CaGaAlSe4 (Cmcm)

CaGaAlSe4 was derived from CaGaAlS4 (Cmcm) by replacing S by Se.

Method
We optimised the atoms and lattice with plane-wave r2SCAN in our DFT code, keeping the symmetry. For comparison we relaxed it with the hybrid HSE06 (our DFT code) and PBEsol (our DFT code).

Computing times, on virtual CPUs of a shared AMD EPYC server
Method | k-points | One run
r2SCAN (our DFT code) | 4×4×4 | 1.8 min on 1 CPU
PBEsol (our DFT code) | 4×4×4 | 62 s on 1 CPU
r2SCAN+rVV10 (our DFT code) | 4×4×4 | 58 s on 2 CPUs
TM (VASP) | 4×4×4 | not given
DD-r2SCANH (VASP) | 2×2×2 | not given
HSE06 (our DFT code) | 3×3×3 | 90 s on 2 CPUs
One run is the wall time to compute the 14-atom cell from scratch, at fixed geometry with those k-points, plus any analysis of its bands, orbitals and charges, which differs between methods. One run of DD-r2SCANH (VASP) leaves out the run for its permittivity. Semilocal runs correct the energies, forces and stresses of HSE06 (our DFT code) for a coarse k-mesh, and a single run's time leaves them out.

The HSE06 k-mesh is coarse, which can put its gap about 0.05 eV off.

Structure
The crystal is orthorhombic (Cmcm). Its primitive cell in extended XYZ format, in Å:
14
Lattice="3.955 -5.9502 0 3.955 5.9502 0 0 0 7.8402" pbc="T T T"
Al 3.955 1.642 5.88
Al 3.955 -1.642 1.96
Se 3.955 -3.03 0.021
Se 3.955 3.03 7.819
Se 3.955 3.03 3.941
Se 3.955 -3.03 3.899
Se 5.731 0.004 5.88
Se 2.179 -0.004 1.96
Se 5.731 -0.004 1.96
Se 2.179 0.004 5.88
Ca 0 0 3.92
Ca 0 0 0
Ga 3.955 -1.68 5.88
Ga 3.955 1.68 1.96

Ca has 6 Se at 2.92 to 2.93 Å; Al has 4 Se at 2.38 to 2.42 Å; Ga has 4 Se at 2.40 to 2.45 Å.

Stability
At 0 K, r2SCAN finds no imaginary vibration at the zone centre, though PBEsol finds almost no stiffness against one strain.

Properties
Property | r2SCAN | HSE06 | PBEsol
Band gap (eV) | 1.40 | 1.95 | 0.89
Formation energy (eV/atom) | −1.230 | −1.193 | −1.014
Volume per atom (Å³) | 26.36 | 26.52 | 25.86
Mean static permittivity | 9.8 | n/a | n/a
Harmonic-mean electron mass (m_e) | 0.460 | 0.219 | n/a

In r2SCAN the gap is nearly direct; the valence edge is mainly Se p; the conduction edge is mainly Ga s, Se p and Ca d. The hybrid DD-r2SCANH in the program VASP disagrees on the band gap, giving 2.53 eV.